VPt3Se6Te2 (P3m1)

VPt3Se6Te2 was derived from TaPt3Se6Te2 (P3m1; itself made from PtSe2 by substitution) by replacing Ta by V.

The geometry is from rev-vdW-DF2 (VASP, 500 eV cutoff) under symmetry constraints. Single-point runs followed with r2SCAN+D3(BJ) (GPAW).

Computing times, on virtual CPUs of a shared Intel Xeon server
Method | k-points | One run
rev-vdW-DF2 (VASP) | 10×10×2 | not given
r2SCAN+D3(BJ) (GPAW) | 10×10×2 | 7 min on 8 CPUs
PBEsol+DMFT (w2dynamics) | 10×10×2 | not given
One run is the wall time to compute the 12-atom cell from scratch, at fixed geometry with those k-points, plus any analysis of its bands, orbitals and charges, which differs between methods. DMFT's k-points and times are for primitive cells, which can have fewer atoms, and one run covers its bands and all the iterations of its loop.

The density of states is a broadened average over interpolated bands, and can be 20% or more from the value at the Fermi level itself. The spins were started parallel, and another order may lie lower.

Property | Method and value
Formation energy (eV/atom) | rev-vdW-DF2 gives −0.405
Spin moment per atom (μB) | rev-vdW-DF2 gives 0.13, r2SCAN+D3(BJ) gives 0.13
Volume per atom (Å³) | rev-vdW-DF2 gives 21.83
Density of states within 0.4 eV of E_F (states/eV per atom) | rev-vdW-DF2 gives 0.48, r2SCAN+D3(BJ) gives 0.42

It has no band gap in rev-vdW-DF2. The hybrid HSE06+D3(BJ) in the program VASP has no result, as it failed a test of convergence. Dynamical mean-field theory (PBEsol+DMFT in w2dynamics; U = 4.9 eV and J = 0.64 eV on V d; a static U of 3 eV on Se p and 2 eV on Te p) describes the paramagnet at 600 K. Such results depend on U and J, and some true Mott insulators stay metals. The paramagnet is a metal whose carriers scatter strongly off the large moments of V, so no mass enhancement is given. It has unscreened d moments of up to 2.1 μB.

The crystal is trigonal (P3m1). Its primitive cell in extended XYZ format, in Å:
12
Lattice="3.8082 0 0 -1.9041 3.298 0 0 0 20.8602" pbc="T T T"
Se 1.904 1.099 3.73
Se 0 2.199 1.185
Se 0 2.199 6.434
Se 1.904 1.099 14.543
Se 1.904 1.099 19.488
Se 0 2.199 17.108
Te 1.904 1.099 8.978
Te 0 2.199 12
V 0 0 5.052
Pt 0 0 20.758
Pt 0 0 10.497
Pt 0 0 15.82